Relaxed structures: ZnIn2Se4

The Zn and In atoms of ZnIn2Se4 were arranged in different patterns on the sites that they share. All patterns used one cell of 14 atoms with 6 of these sites, and the atoms and the lattice relaxed.

ZnIn2Se4 (C2), relaxed in PBEsol (VASP):
{"group": "C2", "cell": {"a": 8.033, "b": 11.496, "c": 5.682, "beta": 134.97}, "sites": [["In", "2a", 0, 0.5, 0], ["In", "2b", 0, 0.75, 0.5], ["Se", "4c", 0.2114, 0.1327, 0.478], ["Se", "4c", 0.2339, 0.3673, 0.9455], ["Zn", "2a", 0, 0.0001, 0]]}

ZnIn2Se4 (C2), relaxed in PBE+D3(BJ) (SIESTA):
{"group": "C2", "cell": {"a": 8.086, "b": 11.568, "c": 5.719, "beta": 134.97}, "sites": [["In", "2a", 0, 0.4999, 0], ["In", "2b", 0, 0.75, 0.5], ["Se", "4c", 0.208, 0.135, 0.4799], ["Se", "4c", 0.2287, 0.365, 0.9367], ["Zn", "2a", 0, 0.0002, 0]]}

ZnIn2Se4 (Fmm2), relaxed in PBEsol (VASP):
{"group": "Fmm2", "cell": {"a": 8.13, "b": 8.133, "c": 11.283}, "sites": [["In", "8b", 0.25, 0.25, 0], ["Se", "8c", 0, 0.2355, 0.8563], ["Se", "8d", 0.2354, 0, 0.6437], ["Zn", "4a", 0, 0, 0.25]]}

ZnIn2Se4 (Fmm2), relaxed in PBE+D3(BJ) (SIESTA):
{"group": "Fmm2", "cell": {"a": 8.188, "b": 8.192, "c": 11.325}, "sites": [["In", "8b", 0.25, 0.25, 0], ["Se", "8c", 0, 0.2299, 0.8546], ["Se", "8d", 0.2298, 0, 0.6454], ["Zn", "4a", 0, 0, 0.25]]}

ZnIn2Se4 (Aem2), relaxed in PBE+D3(BJ) (SIESTA):
{"group": "Aem2", "cell": {"a": 8.089, "b": 8.1, "c": 11.535}, "sites": [["In", "4b", 0.5, 0, 0.0025], ["In", "4c", 0.231, 0.25, 0.2501], ["Se", "4c", 0.0366, 0.25, 0.8745], ["Se", "4c", 0.4726, 0.25, 0.8556], ["Se", "8d", 0.2388, 0.0323, 0.6352], ["Zn", "4a", 0, 0, 0.4968]]}

ZnIn2Se4 (Ama2), relaxed in PBE+D3(BJ) (SIESTA):
{"group": "Ama2", "cell": {"a": 8.098, "b": 8.08, "c": 11.579}, "sites": [["In", "4a", 0, 0, 0.4971], ["In", "4b", 0.25, 0.2365, 0.2491], ["Se", "4b", 0.25, 0.032, 0.6431], ["Se", "4b", 0.25, 0.4674, 0.6263], ["Se", "8c", 0.0306, 0.2394, 0.8653], ["Zn", "4a", 0, 0, 0.0038]]}
